Computed properties of Sc2LaCu (P4mm)

Sc2LaCu was modelled from Ca2LaCu (P4mm) by replacing Ca by Sc.

Structure relaxed by r2SCAN in our DFT code. Relaxed separately: the hybrid HSE06 (our DFT code).

Computing times, on virtual CPUs of a shared AMD EPYC server
Method | k-points | One run
r2SCAN (our DFT code) | 12×12×5 | 1.7 min on 1 CPU
HSE06 (our DFT code) | 10×10×4 | 4.8 min on 6 CPUs
One run is the wall time to compute the 4-atom cell from scratch, at fixed geometry with those k-points, plus any analysis of its bands, orbitals and charges, which differs between methods.

r2SCAN tends to overstate a metal's moments. The plasma energy is the unscreened one, from the bands' slopes on the Fermi surface, which was sampled on a fine grid of its own, and not on the k-mesh. It is not the plasmon's energy, which is shifted by transitions between bands. Among metals that have been measured, Drude fits to optical data mostly come within 10% of such values for simple and noble metals. They are up to about 40% lower for transition metals and their compounds, and lower still for strongly correlated ones. The mean over directions is a root mean square, and can be far from the value in any one direction: here the values in the basal plane and along c differ by a factor of up to 2.2. HSE06 tends to make a metal's bands too wide and its moments too large, so a GGA is often nearer to measurement. The spins were started parallel, and another order may lie lower.

Property | r2SCAN | HSE06
Formation energy (eV/atom) | −0.070 | −0.070
Spin moment per atom (μB) | 0.39 | 0.30
Volume per atom (Å³) | 24.26 | 24.67
Drude plasma energy (mean over directions), in eV | 3.13 | n/a

It has no band gap in r2SCAN. It has none in HSE06 either. In VASP, PBEsol converged to another spin state. All-electron PBEsol in the program FLEUR disagrees on the spin moment per atom, giving 0.00 μB. LDA in the program VASP disagrees on the spin moment per atom, giving 0.00 μB.

At 0 K, PBEsol in our DFT code finds no imaginary vibration at the zone centre.

data_Sc2LaCu
_symmetry_space_group_name_H-M 'P4mm'
_symmetry_Int_Tables_number 99
_cell_length_a 3.405
_cell_length_b 3.405
_cell_length_c 8.37
_cell_angle_alpha 90
_cell_angle_beta 90
_cell_angle_gamma 90
loop_
_atom_site_label
_atom_site_fract_x
_atom_site_fract_y
_atom_site_fract_z
Sc1 0 0 0.0202
Sc2 0.5 0.5 0.2744
Cu1 0.5 0.5 0.8647
La1 0 0 0.6093